Relaxed structures: Nb2Co2GaSb

In Nb2Co2GaSb, a fraction x of the Sb atoms was replaced by As. Every composition used one cell of 12 atoms with 2 of these sites, and the atoms and the lattice relaxed.

Nb2Co2GaSb (I-42d), relaxed in HSE06 (VASP):
{"group": "I-42d", "cell": {"a": 5.777, "c": 11.531}, "sites": [["Co", "8d", 0.2493, 0.75, 0.125], ["Ga", "4a", 0, 0, 0], ["Nb", "8c", 0, 0, 0.2429], ["Sb", "4b", 0, 0, 0.5]]}

Nb2Co2GaSb (I-42d), relaxed in PBEsol (Quantum ESPRESSO):
{"group": "I-42d", "cell": {"a": 5.781, "c": 11.528}, "sites": [["Co", "8d", 0.2479, 0.75, 0.125], ["Ga", "4a", 0, 0, 0], ["Nb", "8c", 0, 0, 0.2432], ["Sb", "4b", 0, 0, 0.5]]}

Nb4Co4Ga2SbAs (I-4), relaxed in PBEsol (Quantum ESPRESSO):
{"group": "I-4", "cell": {"a": 5.71, "c": 11.417}, "sites": [["As", "2d", 0, 0.5, 0.75], ["Co", "8g", 0.2433, 0.255, 0.8725], ["Ga", "2a", 0, 0, 0], ["Ga", "2c", 0, 0.5, 0.25], ["Nb", "4e", 0, 0, 0.2437], ["Nb", "4f", 0, 0.5, 0.0037], ["Sb", "2b", 0, 0, 0.5]]}

Nb4Co4Ga2SbAs (I-4), relaxed in r2SCAN (VASP):
{"group": "I-4", "cell": {"a": 5.74, "c": 11.48}, "sites": [["As", "2d", 0, 0.5, 0.75], ["Co", "8g", 0.2435, 0.2552, 0.8726], ["Ga", "2a", 0, 0, 0], ["Ga", "2c", 0, 0.5, 0.25], ["Nb", "4e", 0, 0, 0.2433], ["Nb", "4f", 0, 0.5, 0.004], ["Sb", "2b", 0, 0, 0.5]]}

Nb2Co2GaAs (I-42d), relaxed in PBEsol (Quantum ESPRESSO):
{"group": "I-42d", "cell": {"a": 5.636, "c": 11.3}, "sites": [["As", "4b", 0, 0, 0.5], ["Co", "8d", 0.2392, 0.75, 0.625], ["Ga", "4a", 0, 0, 0], ["Nb", "8c", 0, 0, 0.2463]]}

Nb2Co2GaAs (I-42d), relaxed in r2SCAN (VASP):
{"group": "I-42d", "cell": {"a": 5.663, "c": 11.358}, "sites": [["As", "4b", 0, 0, 0.5], ["Co", "8d", 0.2392, 0.75, 0.625], ["Ga", "4a", 0, 0, 0], ["Nb", "8c", 0, 0, 0.246]]}
